Relaxed structures: Ba3Au8Sn3

In Ba3Au8Sn3, one Sn atom in 6 (5-fold site) was replaced by Al or As. All runs used one cell of 28 atoms, in which the atoms and the lattice relaxed.

Ba3Au8Sn3 (P-1), relaxed in r2SCAN:
{"group": "P-1", "cell": {"a": 4.703, "b": 9.206, "c": 9.488, "alpha": 64.46, "beta": 75.67, "gamma": 75.22}, "sites": [["Au", "2i", 0.1082, 0.1597, 0.6242], ["Au", "2i", 0.1369, 0.5664, 0.1593], ["Au", "2i", 0.3631, 0.0205, 0.2525], ["Au", "2i", 0.4846, 0.3261, 0.7047], ["Ba", "1a", 0, 0, 0], ["Ba", "2i", 0.2985, 0.7502, 0.6527], ["Sn", "1g", 0, 0.5, 0.5], ["Sn", "2i", 0.3251, 0.3345, 0.0158]]}

Ba3Au8Sn3 (P-1), relaxed in PBEsol:
{"group": "P-1", "cell": {"a": 4.64, "b": 9.079, "c": 9.36, "alpha": 64.94, "beta": 75.67, "gamma": 75.22}, "sites": [["Au", "2i", 0.1083, 0.1585, 0.6251], ["Au", "2i", 0.1346, 0.5681, 0.1622], ["Au", "2i", 0.361, 0.0222, 0.2552], ["Au", "2i", 0.4867, 0.3225, 0.704], ["Ba", "1a", 0, 0, 0], ["Ba", "2i", 0.2988, 0.7488, 0.6533], ["Sn", "1g", 0, 0.5, 0.5], ["Sn", "2i", 0.3241, 0.3349, 0.0173]]}

Ba3Au8Sn3 (P-1), relaxed in HSE06:
{"group": "P-1", "cell": {"a": 4.719, "b": 9.209, "c": 9.483, "alpha": 64.5, "beta": 75.6, "gamma": 75.21}, "sites": [["Au", "2i", 0.1073, 0.1609, 0.6255], ["Au", "2i", 0.1359, 0.5675, 0.1605], ["Au", "2i", 0.3622, 0.0207, 0.2537], ["Au", "2i", 0.485, 0.3268, 0.7031], ["Ba", "1a", 0, 0, 0], ["Ba", "2i", 0.2986, 0.7483, 0.6543], ["Sn", "1g", 0, 0.5, 0.5], ["Sn", "2i", 0.3241, 0.3362, 0.0154]]}

Al substituting for Sn (5-fold site) in Ba3Au8Sn3 (P-1), 1 in 6, relaxed in r2SCAN:
28
Lattice="-8.8144 2.3422 -0.0438 -0.0051 9.3496 -0.003 -3.5859 -2.3327 -8.5204" pbc="T T T"
Sn -9.351 2.346 -8.416
Sn -9.319 7.01 -8.424
Au -6.817 2.433 -7.233
Au -6.796 6.936 -7.205
Au -11.3 2.346 -6.405
Au -11.249 7.014 -6.421
Au -5.321 4.674 -6.312
Au -5.418 0.003 -6.053
Ba -8.949 9.361 -5.582
Ba -8.92 4.677 -5.541
Au -3.703 2.354 -5.372
Au -3.705 6.995 -5.366
Sn -6.242 2.324 -4.238
Sn -6.225 7.039 -4.191
Au -8.844 2.262 -3.207
Au -8.833 7.106 -3.208
Ba -3.469 0.02 -2.995
Ba -3.468 4.659 -3.013
Au -6.936 4.69 -2.59
Au -7.059 9.352 -2.524
Au -1.055 2.346 -2.159
Au -1.326 7.011 -1.959
Au -5.55 2.332 -1.378
Au -5.407 7.014 -1.339
Sn -2.988 2.345 -0.143
Ba -8.779 7.029 -0.06
Al -3.088 7.018 -0.08
Ba -8.788 11.68 -0.053

Al substituting for Sn (5-fold site) in Ba3Au8Sn3 (P-1), 1 in 6, relaxed in PBEsol:
28
Lattice="-8.7037 2.3105 -0.0106 -0.0018 9.2354 -0.0022 -3.5107 -2.3061 -8.3939" pbc="T T T"
Sn -9.202 2.312 -8.266
Sn -9.176 6.924 -8.27
Au -6.677 2.394 -7.097
Au -6.662 6.853 -7.077
Au -11.11 2.312 -6.258
Au -11.068 6.926 -6.266
Au -5.236 4.618 -6.116
Au -5.301 0.001 -5.921
Ba -8.785 4.616 -5.46
Ba -8.803 9.243 -5.48
Au -3.602 2.322 -5.283
Au -3.603 6.913 -5.28
Sn -6.138 2.302 -4.198
Sn -6.124 6.942 -4.158
Au -8.705 2.252 -3.136
Au -8.699 6.991 -3.14
Ba -3.419 0.011 -2.926
Ba -3.42 4.609 -2.941
Au -6.908 4.632 -2.509
Au -7.009 9.231 -2.443
Au -1.074 2.316 -2.147
Au -1.273 6.924 -1.96
Au -5.506 2.302 -1.381
Au -5.37 6.929 -1.34
Sn -2.966 2.315 -0.138
Al -3.033 6.929 -0.081
Ba -8.671 6.938 -0.025
Ba -8.682 11.536 -0.016

Al substituting for Sn (5-fold site) in Ba3Au8Sn3 (P-1), 1 in 6, relaxed in HSE06:
28
Lattice="-8.8089 2.3457 -0.0413 -0.002 9.3753 -0.0016 -3.5827 -2.3417 -8.5269" pbc="T T T"
Sn -9.316 2.345 -8.431
Sn -9.288 7.028 -8.434
Au -6.8 2.427 -7.211
Au -6.784 6.962 -7.182
Au -11.277 2.346 -6.411
Au -11.236 7.031 -6.423
Au -5.34 4.686 -6.25
Au -5.407 0.001 -6.04
Ba -8.909 4.686 -5.556
Ba -8.93 9.383 -5.579
Au -3.695 2.357 -5.391
Au -3.698 7.016 -5.383
Sn -6.23 2.337 -4.265
Sn -6.213 7.045 -4.213
Au -8.808 2.282 -3.195
Au -8.8 7.104 -3.196
Ba -3.475 0.015 -2.995
Ba -3.473 4.673 -3.009
Au -6.948 4.699 -2.589
Au -7.064 9.373 -2.525
Au -1.079 2.353 -2.164
Au -1.314 7.029 -1.971
Au -5.564 2.335 -1.409
Au -5.425 7.033 -1.359
Sn -3.017 2.35 -0.137
Ba -8.774 7.046 -0.058
Al -3.091 7.036 -0.069
Ba -8.783 11.709 -0.047

As substituting for Sn (5-fold site) in Ba3Au8Sn3 (P-1), 1 in 6, relaxed in r2SCAN (doubtful: the result may have an error that comes from the set-up or the analysis):
28
Lattice="-9.0217 2.3463 -0.0826 0.0182 9.454 -0.0022 -3.7137 -2.3684 -8.2579" pbc="T T T"
Ba -3.746 -2.345 -8.221
Sn -9.727 2.387 -8.187
Sn -9.738 7.041 -8.247
Ba -3.821 2.33 -8.12
Au -7.118 7.007 -7.16
Au -7.129 2.391 -7.073
Au -11.608 2.341 -6.159
Au -11.581 7.073 -6.199
Au -5.462 4.717 -5.894
Au -5.546 0.008 -5.801
Ba -9.138 4.725 -5.562
Ba -9.154 9.418 -5.545
Au -3.696 7.085 -5.063
Au -3.565 2.374 -4.899
Sn -6.276 2.401 -4.277
Sn -6.384 7.065 -4.347
Au -8.922 2.364 -3.214
Au -8.95 7.031 -3.176
Ba -3.537 -0.134 -2.692
Ba -3.55 4.859 -2.68
Au -7.097 9.525 -2.669
Au -7.278 4.632 -2.503
Au -1.187 2.351 -2.152
Au -0.937 7.09 -2.081
Au -6.107 7.071 -1.451
Au -5.746 2.368 -1.34
Sn -3.072 2.353 -0.142
As -2.669 7.076 -0.12

As substituting for Sn (5-fold site) in Ba3Au8Sn3 (P-1), 1 in 6, relaxed in PBEsol (doubtful: the result may have an error that comes from the set-up or the analysis):
28
Lattice="-8.8374 2.3279 0.0084 0.0016 9.3176 0.0034 -3.5509 -2.3329 -8.1721" pbc="T T T"
Ba -3.579 -2.309 -8.147
Ba -3.607 2.309 -8.084
Sn -9.425 2.335 -8.016
Sn -9.428 6.983 -8.047
Au -6.828 6.918 -6.966
Au -6.839 2.37 -6.95
Au -11.284 2.323 -5.989
Au -11.265 6.99 -6.018
Au -5.291 4.64 -5.832
Au -5.341 0.012 -5.722
Ba -8.895 4.661 -5.423
Ba -8.906 9.307 -5.399
Au -3.592 6.98 -5.021
Au -3.486 2.339 -4.902
Sn -6.14 2.355 -4.159
Sn -6.213 6.965 -4.166
Au -8.745 2.332 -3.096
Au -8.779 6.975 -3.074
Ba -3.466 -0.098 -2.678
Ba -3.474 4.757 -2.674
Au -7.016 9.341 -2.515
Au -7.101 4.634 -2.431
Au -1.158 2.323 -2.168
Au -1.011 6.989 -2.039
Au -5.644 2.34 -1.32
Au -5.805 6.986 -1.307
Sn -3.02 2.323 -0.139
As -2.79 6.979 -0.143

As substituting for Sn (5-fold site) in Ba3Au8Sn3 (P-1), 1 in 6, relaxed in HSE06 (doubtful: the result may have an error that comes from the set-up or the analysis):
28
Lattice="-9.0308 2.3652 -0.0554 0.0056 9.4815 0.0006 -3.689 -2.3728 -8.2318" pbc="T T T"
Ba -3.723 -2.346 -8.201
Sn -9.725 7.094 -8.195
Ba -3.796 2.342 -8.097
Sn -9.721 2.38 -8.135
Au -7.092 2.407 -7.057
Au -7.074 7.045 -7.106
Au -11.607 2.356 -6.089
Au -11.567 7.116 -6.13
Au -5.441 4.714 -5.876
Au -5.552 0.017 -5.749
Ba -9.112 4.746 -5.562
Ba -9.146 9.462 -5.526
Au -3.738 7.102 -5.05
Au -3.562 2.386 -4.873
Sn -6.399 7.089 -4.278
Sn -6.267 2.407 -4.239
Au -8.901 2.389 -3.184
Au -8.966 7.068 -3.146
Ba -3.542 9.338 -2.654
Au -7.104 9.529 -2.663
Ba -3.566 4.888 -2.639
Au -7.268 4.685 -2.498
Au -1.2 2.356 -2.188
Au -0.94 7.117 -2.068
Au -6.093 7.101 -1.38
Au -5.77 2.377 -1.345
Sn -3.086 2.363 -0.146
As -2.694 7.107 -0.113
